Relaxed structures: In2Ga2BAs5

The Ga and In atoms of In2Ga2BAs5 were arranged in different patterns on the sites that they share. All patterns used one cell of 20 atoms with 8 of these sites, and the atoms and the lattice relaxed.

In2Ga2BAs5 (I-4m2), relaxed in HSE06 (VASP):
{"group": "I-4m2", "cell": {"a": 3.96, "c": 29.143}, "sites": [["As", "2d", 0, 0.5, 0.75], ["As", "4f", 0, 0.5, 0.1519], ["As", "4f", 0, 0.5, 0.5372], ["B", "2a", 0, 0, 0], ["Ga", "4e", 0, 0, 0.2007], ["In", "4e", 0, 0, 0.4052]]}

In2Ga2BAs5 (I-4m2), relaxed in PBEsol (GPAW) (doubtful: it relaxed to a cell whose proportions differ from the given one's by over 8%):
{"group": "I-4m2", "cell": {"a": 3.962, "c": 29.057}, "sites": [["As", "2d", 0, 0.5, 0.75], ["As", "4f", 0, 0.5, 0.1511], ["As", "4f", 0, 0.5, 0.5366], ["B", "2a", 0, 0, 0], ["Ga", "4e", 0, 0, 0.2003], ["In", "4e", 0, 0, 0.4058]]}

In2Ga2BAs5 (C2), relaxed in PBEsol (GPAW) (doubtful: it relaxed to a cell whose proportions differ from the given one's by over 8%):
{"group": "C2", "cell": {"a": 5.618, "b": 28.948, "c": 5.611, "beta": 90.02}, "sites": [["As", "4c", 0.2255, 0.3549, 0.2477], ["As", "4c", 0.243, 0.2487, 0.7364], ["As", "4c", 0.246, 0.4615, 0.7592], ["As", "4c", 0.2473, 0.0351, 0.7452], ["As", "4c", 0.2478, 0.6497, 0.7565], ["B", "2a", 0, 0.9985, 0], ["B", "2b", 0, 0.4983, 0.5], ["Ga", "2a", 0, 0.2002, 0], ["Ga", "2a", 0, 0.409, 0], ["Ga", "2b", 0, 0.3018, 0.5], ["Ga", "2b", 0, 0.6981, 0.5], ["In", "2a", 0, 0.5913, 0], ["In", "2a", 0, 0.8021, 0], ["In", "2b", 0, 0.0943, 0.5], ["In", "2b", 0, 0.9065, 0.5]]}

In2Ga2BAs5 (C2), relaxed in r2SCAN (VASP):
{"group": "C2", "cell": {"a": 5.63, "b": 28.981, "c": 5.622, "beta": 90.03}, "sites": [["As", "4c", 0.2233, 0.6456, 0.7519], ["As", "4c", 0.2419, 0.7513, 0.2644], ["As", "4c", 0.2455, 0.5396, 0.2392], ["As", "4c", 0.2473, 0.9643, 0.2551], ["As", "4c", 0.2474, 0.3492, 0.2439], ["B", "2a", 0, 0.0018, 0], ["B", "2b", 0, 0.5018, 0.5], ["Ga", "2a", 0, 0.5918, 0], ["Ga", "2a", 0, 0.7995, 0], ["Ga", "2b", 0, 0.3013, 0.5], ["Ga", "2b", 0, 0.6985, 0.5], ["In", "2a", 0, 0.1981, 0], ["In", "2a", 0, 0.4079, 0], ["In", "2b", 0, 0.0943, 0.5], ["In", "2b", 0, 0.905, 0.5]]}

In2Ga2BAs5 (Imm2), Imm2 order with 60% unlike pairs, relaxed in HSE06 (VASP):
{"group": "Imm2", "cell": {"a": 3.962, "b": 3.963, "c": 29.119}, "sites": [["As", "2b", 0, 0.5, 0.0342], ["As", "2b", 0, 0.5, 0.2467], ["As", "2b", 0, 0.5, 0.4593], ["As", "2b", 0, 0.5, 0.6489], ["As", "2b", 0, 0.5, 0.861], ["B", "2a", 0, 0, 0.9969], ["Ga", "2a", 0, 0, 0.1978], ["Ga", "2a", 0, 0, 0.4096], ["In", "2a", 0, 0, 0.5918], ["In", "2a", 0, 0, 0.8038]]}

In2Ga2BAs5 (Imm2), Imm2 order with 60% unlike pairs, relaxed in PBEsol (GPAW) (doubtful: it relaxed to a cell whose proportions differ from the given one's by over 8%):
{"group": "Imm2", "cell": {"a": 3.961, "b": 3.967, "c": 29.038}, "sites": [["As", "2b", 0, 0.5, 0.0338], ["As", "2b", 0, 0.5, 0.2469], ["As", "2b", 0, 0.5, 0.4601], ["As", "2b", 0, 0.5, 0.6482], ["As", "2b", 0, 0.5, 0.8609], ["B", "2a", 0, 0, 0.9972], ["Ga", "2a", 0, 0, 0.1976], ["Ga", "2a", 0, 0, 0.41], ["In", "2a", 0, 0, 0.5914], ["In", "2a", 0, 0, 0.8039]]}

In2Ga2BAs5 (started in Imm2), Imm2 order with 60% unlike pairs, relaxed in r2SCAN (VASP):
{"group": "C2", "cell": {"a": 5.613, "b": 29.101, "c": 3.969, "beta": 134.98}, "sites": [["As", "2b", 0, 0.1491, 0.5], ["As", "2b", 0, 0.3611, 0.5], ["As", "2b", 0, 0.5343, 0.5], ["As", "2b", 0, 0.7466, 0.5], ["As", "2b", 0, 0.959, 0.5], ["B", "2a", 0, 0.9968, 0], ["Ga", "2a", 0, 0.1978, 0], ["Ga", "2a", 0, 0.4095, 0], ["In", "2a", 0, 0.592, 0], ["In", "2a", 0, 0.8038, 0]]}

In2Ga2BAs5 (Imm2), Imm2 order with 20% unlike pairs, relaxed in HSE06 (VASP):
{"group": "Imm2", "cell": {"a": 3.963, "b": 3.964, "c": 29.121}, "sites": [["As", "2b", 0, 0.5, 0.0436], ["As", "2b", 0, 0.5, 0.2406], ["As", "2b", 0, 0.5, 0.4688], ["As", "2b", 0, 0.5, 0.6424], ["As", "2b", 0, 0.5, 0.8545], ["B", "2a", 0, 0, 0.006], ["Ga", "2a", 0, 0, 0.1918], ["Ga", "2a", 0, 0, 0.5933], ["In", "2a", 0, 0, 0.4111], ["In", "2a", 0, 0, 0.7978]]}

In2Ga2BAs5 (Imm2), Imm2 order with 20% unlike pairs, relaxed in PBEsol (GPAW) (doubtful: it relaxed to a cell whose proportions differ from the given one's by over 8%):
{"group": "Imm2", "cell": {"a": 3.962, "b": 3.967, "c": 29.04}, "sites": [["As", "2b", 0, 0.5, 0.031], ["As", "2b", 0, 0.5, 0.2588], ["As", "2b", 0, 0.5, 0.4573], ["As", "2b", 0, 0.5, 0.6451], ["As", "2b", 0, 0.5, 0.8577], ["B", "2a", 0, 0, 0.9944], ["Ga", "2a", 0, 0, 0.4073], ["Ga", "2a", 0, 0, 0.8081], ["In", "2a", 0, 0, 0.2018], ["In", "2a", 0, 0, 0.5887]]}

In2Ga2BAs5 (started in Imm2), Imm2 order with 20% unlike pairs, relaxed in r2SCAN (VASP):
{"group": "C2", "cell": {"a": 5.614, "b": 29.101, "c": 3.97, "beta": 134.99}, "sites": [["As", "2b", 0, 0.1424, 0.5], ["As", "2b", 0, 0.3543, 0.5], ["As", "2b", 0, 0.5441, 0.5], ["As", "2b", 0, 0.7402, 0.5], ["As", "2b", 0, 0.9688, 0.5], ["B", "2a", 0, 0.0063, 0], ["Ga", "2a", 0, 0.1916, 0], ["Ga", "2a", 0, 0.5935, 0], ["In", "2a", 0, 0.4111, 0], ["In", "2a", 0, 0.7976, 0]]}
